Crystal record: Mn2NiCuBiSb (P-4m2)

Mn2NiCuBiSb was modelled from Mn2CoCuSb2 (P-4m2; itself made from CuMnSb by substitution) by replacing Co by Ni, then making a 2 + 2 superlattice of Sb and Bi (001) planes.

Method
We optimised the atoms and lattice with plane-wave PBEsol in VASP, keeping the symmetry. For comparison we relaxed it with the machine-learned potential SevenNet-0.

Computing times, on virtual CPUs of a shared server
Method | k-points | One run
PBEsol (VASP) | 7×7×3 | 2.7 min on 8 CPUs
SevenNet-0 | n/a | under 1 s on 1 CPU
One run is the wall time to compute the 12-atom cell from scratch, at fixed geometry with those k-points, plus any analysis of its bands, orbitals and charges, which differs between methods.

The density of states is a broadened average over interpolated bands, and can be 20% or more from the value at the Fermi level itself. The formation energy's elemental references include antiferromagnetic fcc Mn. The spins were started parallel, and another order may lie lower.

Structure
The crystal is tetragonal (P-4m2). Its primitive cell in extended XYZ format, in Å:
12
Lattice="4.2317 0 0 0 4.2317 0 0 0 12.019" pbc="T T T"
Mn 0 2.116 1.401
Mn 0 2.116 7.521
Mn 2.116 0 4.498
Mn 2.116 0 10.618
Ni 2.116 2.116 0
Ni 2.116 2.116 6.01
Cu 0 0 2.904
Cu 0 0 9.115
Bi 0 2.116 4.519
Bi 2.116 0 7.5
Sb 0 2.116 10.574
Sb 2.116 0 1.445

Properties
Formation energy (eV/atom): PBEsol gives 0.099, SevenNet-0 gives 0.044
Spin moment per atom (μB): PBEsol gives 1.44
Volume per atom (Å³): PBEsol gives 17.94, SevenNet-0 gives 19.05
Bulk modulus (GPa): SevenNet-0 gives 89
Density of states within 0.4 eV of E_F (states/eV per atom): PBEsol gives 0.37

It has no band gap in PBEsol.

Stability
At 0 K, SevenNet-0 finds no imaginary vibration in a supercell of 48 atoms. In PBEsol it is unstable against its elements.